Relaxed structures: BaIr

One point defect at a time was put into BaIr: Ir vacancy (site 1 of 2); Ir vacancy (site 2 of 2). The perfect cell has 32 atoms. Its lattice was held, and the atoms relaxed.

A neutral Ir vacancy (site 1 of 2) in BaIr (P63/mmc), 32-atom cell, relaxed in r2SCAN:
{"group": "P-6m2", "cell": {"a": 8.78, "c": 18.111}, "sites": [["Ba", "2g", 0, 0, 0.1196], ["Ba", "2h", "1/3", "2/3", 0.383], ["Ba", "6n", 0.3333, 0.1666, 0.3833], ["Ba", "6n", 0.5051, 0.0102, 0.1133], ["Ir", "1b", 0, 0, 0.5], ["Ir", "1c", "1/3", "2/3", 0], ["Ir", "1f", "2/3", "1/3", 0.5], ["Ir", "3j", 0.1697, 0.3394, 0], ["Ir", "3j", 0.3079, 0.1539, 0], ["Ir", "3k", 0.0002, 0.5001, 0.5], ["Ir", "3k", 0.1668, 0.3335, 0.5]]}

A neutral Ir vacancy (site 1 of 2) in BaIr (P63/mmc), 32-atom cell, relaxed in PBEsol:
{"group": "P-6m2", "cell": {"a": 8.73, "c": 17.47}, "sites": [["Ba", "2h", "1/3", "2/3", 0.12], ["Ba", "2i", "2/3", "1/3", 0.3818], ["Ba", "6n", 0.1667, 0.3334, 0.3822], ["Ba", "6n", 0.3215, 0.1608, 0.1142], ["Ir", "1b", 0, 0, 0.5], ["Ir", "1d", "1/3", "2/3", 0.5], ["Ir", "1e", "2/3", "1/3", 0], ["Ir", "3j", 0.1775, 0.355, 0], ["Ir", "3j", 0.5038, 0.0075, 0], ["Ir", "3k", 0.3336, 0.1668, 0.5], ["Ir", "3k", 0.5001, 0.0002, 0.5]]}

A neutral Ir vacancy (site 2 of 2) in BaIr (P63/mmc), 32-atom cell, relaxed in r2SCAN:
{"group": "P-6m2", "cell": {"a": 8.78, "c": 18.111}, "sites": [["Ba", "2h", "1/3", "2/3", 0.1196], ["Ba", "2i", "2/3", "1/3", 0.3835], ["Ba", "6n", 0.1666, 0.3333, 0.3832], ["Ba", "6n", 0.3435, 0.1717, 0.1133], ["Ir", "1a", 0, 0, 0], ["Ir", "1b", 0, 0, 0.5], ["Ir", "1d", "1/3", "2/3", 0.5], ["Ir", "3j", 0.0253, 0.5126, 0], ["Ir", "3j", 0.1637, 0.3274, 0], ["Ir", "3k", 0.0003, 0.5002, 0.5], ["Ir", "3k", 0.3331, 0.1666, 0.5]]}

A neutral Ir vacancy (site 2 of 2) in BaIr (P63/mmc), 32-atom cell, relaxed in PBEsol:
{"group": "P-6m2", "cell": {"a": 8.73, "c": 17.47}, "sites": [["Ba", "2g", 0, 0, 0.3824], ["Ba", "2i", "2/3", "1/3", 0.1199], ["Ba", "6n", 0, 0.5, 0.382], ["Ba", "6n", 0.1607, 0.3215, 0.1142], ["Ir", "1c", "1/3", "2/3", 0], ["Ir", "1d", "1/3", "2/3", 0.5], ["Ir", "1f", "2/3", "1/3", 0.5], ["Ir", "3j", 0.0076, 0.5038, 0], ["Ir", "3j", 0.355, 0.1775, 0], ["Ir", "3k", 0.1668, 0.3335, 0.5], ["Ir", "3k", 0.3337, 0.1668, 0.5]]}
